Computed properties of Lu2TaBiO8 (C2)

This crystal was built from LuBiO4 (C2/c) by replacing 50% of the Bi by Sb in an ordered pattern, then replacing Sb by Ta.

We optimised the atoms and lattice with plane-wave r2SCAN in our DFT code, keeping the symmetry. We then ran the hybrid HSE06 (VASP) on the result. For comparison we relaxed it with PBEsol (our DFT code).

Computing times, on virtual CPUs of a shared AMD EPYC server
Method | k-points | One run
r2SCAN (our DFT code) | 6×6×7 | 2.3 min on 1 CPU
PBEsol (our DFT code) | 6×6×7 | 95 s on 1 CPU
r2SCAN+rVV10 (our DFT code) | 6×6×7 | 3.6 min on 2 CPUs
TASK (GPAW) | 6×6×7 | not given
HISS (our DFT code) | 3×3×4 | 1.8 min on 1 CPU
HSE06 (VASP) | 3×3×4 | not given
One run is the wall time to compute the 12-atom cell from scratch, at fixed geometry with those k-points, plus any analysis of its bands, orbitals and charges, which differs between methods.

Spin-orbit coupling is left out of the properties listed below, though the crystal holds Bi. A static permittivity above about 25 can be sensitive to the pseudopotential for Ta. Programs then differ by 10 to 40%, and two that agree can share an error.

Monoclinic, C2 (No. 5), with a = 7.131 Å, b = 10.907 Å, c = 5.134 Å, β = 132.5°
O 4c (0.317, 0.7805, 0.082), 4c (0.325, 0.2131, 0.570), 4c (0.260, 0.0326, 0.047), 4c (0.261, 0.4722, 0.484)
Lu 2b (0, 0.1300, 1/2), 2a (0, 0.8690, 0)
Ta 2b (0, 0.6128, 1/2)
Bi 2a (0, 0.3912, 0)

Property | Method and value
Band gap (eV) | r2SCAN gives 1.88, HSE06 gives 2.93, PBEsol gives 1.34
Formation energy (eV/atom) | r2SCAN gives −2.845, PBEsol gives −2.663
Volume per atom (Å³) | r2SCAN gives 12.27, PBEsol gives 12.13
Mean static permittivity | r2SCAN gives 23.5, PBEsol gives 25.9
Bulk modulus (GPa) | PBEsol gives 148

In r2SCAN the gap is indirect; the valence edge is mainly O p; the conduction edge is mainly O p and Bi s. The hybrid HISS in our DFT code disagrees on the band gap, giving 3.68 eV.

At 0 K, r2SCAN finds no imaginary vibration at the zone centre.